Relaxed structures: InTeS2

Films of InTeS2 were cut with (10-10) or (11-20) faces. Each has the bulk's composition, and bare surfaces. Indices refer to the conventional cell of the ordered crystal (R-3m). The in-plane lattice was held at the bulk's, and all atoms relaxed.

InTeS2 (R-3m), relaxed in r2SCAN+D3(BJ):
{"group": "R-3m", "cell": {"a": 3.785, "c": 24.299}, "sites": [["In", "3a", 0, 0, 0], ["S", "6c", 0, 0, 0.3922], ["Te", "3b", 0, 0, 0.5]]}

The (10-10) surface of InTeS2 (R-3m), 10.9 Å film, relaxed in r2SCAN:
40
Lattice="3.8144 0 0 0 24.347 0 0 0 22.7951" pbc="T T F"
S 1.907 17.157 6.103
In 1.907 7.933 6.234
S 1.907 22.653 6.681
In 0 16.386 7.409
Te 1.907 20.457 7.401
S 0 1.455 7.671
S 0 6.527 7.699
Te 0 3.936 8.325
In 1.907 0.027 8.604
S 1.907 14.71 8.601
S 1.907 9.552 8.682
Te 1.907 12.164 9.162
In 0 8.125 9.68
S 0 17.675 9.671
S 0 22.964 9.888
Te 0 20.455 9.972
In 1.907 16.201 10.676
S 1.907 1.405 10.916
Te 1.907 4.057 10.949
S 1.907 6.678 10.9
Te 0 12.174 11.846
S 0 9.553 11.895
S 0 14.826 11.879
In 0 0.03 12.119
Te 1.907 20.124 12.823
S 1.907 17.615 12.907
In 1.907 8.106 13.115
S 1.907 22.904 13.124
Te 0 4.068 13.633
S 0 6.679 14.113
S 0 1.522 14.194
In 0 16.205 14.191
Te 1.907 12.296 14.47
S 1.907 9.705 15.096
S 1.907 14.777 15.124
Te 0 20.121 15.394
In 1.907 24.192 15.386
S 0 17.925 16.114
In 0 8.298 16.562
S 0 23.421 16.692

The (10-10) surface of InTeS2 (R-3m), 10.9 Å film, relaxed in PBEsol:
40
Lattice="3.7701 0 0 0 24.284 0 0 0 22.7951" pbc="T T F"
In 1.885 7.992 6.29
S 1.885 17.371 6.381
S 1.885 22.602 6.587
Te 1.885 20.382 7.302
S 0 1.517 7.61
In 0 16.456 7.645
S 0 6.552 7.71
Te 0 3.948 8.319
In 1.885 0.016 8.487
S 1.885 9.607 8.719
S 1.885 14.75 8.698
Te 1.885 12.15 9.249
In 0 8.127 9.701
S 0 22.91 9.774
S 0 17.685 9.905
Te 0 20.389 10.044
S 1.885 1.434 10.801
In 1.885 16.149 10.837
Te 1.885 4.042 10.897
S 1.885 6.669 10.885
S 0 9.521 11.911
Te 0 12.147 11.898
In 0 0.04 11.958
S 0 14.755 11.994
Te 1.885 20.084 12.751
S 1.885 22.789 12.89
S 1.885 17.563 13.021
In 1.885 8.063 13.094
Te 0 4.04 13.546
S 0 1.44 14.097
S 0 6.583 14.076
In 0 16.173 14.308
Te 1.885 12.241 14.476
S 1.885 9.637 15.085
S 1.885 14.673 15.185
In 1.885 24.017 15.15
Te 0 20.091 15.493
S 0 17.871 16.208
S 0 23.102 16.414
In 0 8.197 16.505

The (10-10) surface of InTeS2 (R-3m), 10.9 Å film, relaxed in r2SCAN+D3(BJ):
40
Lattice="3.7848 0 0 0 24.2988 0 0 0 22.7951" pbc="T T F"
S 1.892 17.16 6.121
In 1.892 7.923 6.244
S 1.892 22.591 6.698
In 0 16.358 7.425
Te 1.892 20.396 7.421
S 0 1.447 7.674
S 0 6.51 7.711
Te 0 3.917 8.334
In 1.892 0.013 8.614
S 1.892 14.691 8.602
S 1.892 9.541 8.689
Te 1.892 12.131 9.159
In 0 8.101 9.689
S 0 17.652 9.683
S 0 22.913 9.9
Te 0 20.403 9.988
In 1.892 16.168 10.679
S 1.892 1.406 10.916
S 1.892 6.661 10.906
Te 1.892 4.045 10.958
Te 0 12.154 11.837
S 0 9.538 11.889
S 0 14.793 11.879
In 0 0.031 12.116
Te 1.892 20.094 12.807
S 1.892 17.585 12.895
In 1.892 8.098 13.106
S 1.892 22.846 13.112
Te 0 4.068 13.637
S 0 6.658 14.106
S 0 1.508 14.193
In 0 16.186 14.181
Te 1.892 12.282 14.461
S 1.892 9.689 15.084
S 1.892 14.752 15.121
Te 0 20.102 15.374
In 1.892 24.14 15.37
S 0 17.907 16.097
In 0 8.276 16.551
S 0 23.338 16.674

The (11-20) surface of InTeS2 (R-3m), 13.2 Å film, relaxed in r2SCAN:
28
Lattice="8.4091 -0.0192 0 -1.7157 6.3802 0 0 0 24.3104" pbc="T T F"
S 6.707 0.846 6.331
S -0.014 5.515 6.331
In -0.858 3.19 6.713
Te 4.205 -0.01 6.948
Te 3.347 3.18 8.044
In 0 0 8.102
S 0.862 2.411 8.374
S 5.831 3.95 8.374
S 6.76 0.69 10.25
In -0.858 3.19 10.298
S -0.067 5.67 10.25
Te 4.205 -0.01 10.586
In 0 0 12.155
S 0.826 2.492 12.155
Te 3.347 3.18 12.155
S 5.868 3.869 12.155
Te 4.205 -0.01 13.724
In -0.858 3.19 14.012
S 6.76 0.69 14.06
S -0.067 5.67 14.06
S 0.862 2.411 15.937
S 5.831 3.95 15.937
In 0 0 16.208
Te 3.347 3.18 16.266
Te 4.205 -0.01 17.363
In -0.858 3.19 17.597
S 6.707 0.846 17.98
S -0.014 5.515 17.98

The (11-20) surface of InTeS2 (R-3m), 13.2 Å film, relaxed in PBEsol:
28
Lattice="8.3822 0 0 -1.6957 6.3061 0 0 0 24.3104" pbc="T T F"
S 6.651 0.827 6.395
S 0.035 5.48 6.395
In -0.848 3.153 6.722
Te 4.191 0 7.08
In 0 0 8.146
Te 3.343 3.153 8.161
S 0.87 2.402 8.405
S 5.817 3.904 8.405
S 6.732 0.683 10.262
In -0.848 3.153 10.305
S -0.046 5.623 10.262
Te 4.191 0 10.595
In 0 0 12.155
S 0.84 2.475 12.155
Te 3.343 3.153 12.155
S 5.846 3.831 12.155
Te 4.191 0 13.715
S 6.732 0.683 14.048
In -0.848 3.153 14.006
S -0.046 5.623 14.048
S 0.87 2.402 15.906
S 5.817 3.904 15.906
Te 3.343 3.153 16.15
In 0 0 16.164
Te 4.191 0 17.23
In -0.848 3.153 17.588
S 6.651 0.827 17.915
S 0.035 5.48 17.915

The (11-20) surface of InTeS2 (R-3m), 13.2 Å film, relaxed in r2SCAN+D3(BJ):
28
Lattice="8.3892 -0.0069 0 -1.7023 6.3306 0 0 0 24.3104" pbc="T T F"
S 6.692 0.839 6.352
S -0.005 5.485 6.352
In -0.851 3.165 6.725
Te 4.195 -0.003 6.984
In 0 0 8.131
Te 3.343 3.162 8.085
S 0.864 2.402 8.396
S 5.823 3.922 8.396
S 6.741 0.689 10.259
In -0.851 3.165 10.306
S -0.054 5.634 10.259
Te 4.195 -0.003 10.591
In 0 0 12.155
S 0.831 2.478 12.155
Te 3.343 3.162 12.155
S 5.856 3.846 12.155
Te 4.195 -0.003 13.72
In -0.851 3.165 14.004
S 6.741 0.689 14.052
S -0.054 5.634 14.052
S 0.864 2.402 15.914
S 5.823 3.922 15.914
In 0 0 16.18
Te 3.343 3.162 16.225
Te 4.195 -0.003 17.326
In -0.851 3.165 17.586
S 6.692 0.839 17.958
S -0.005 5.485 17.958
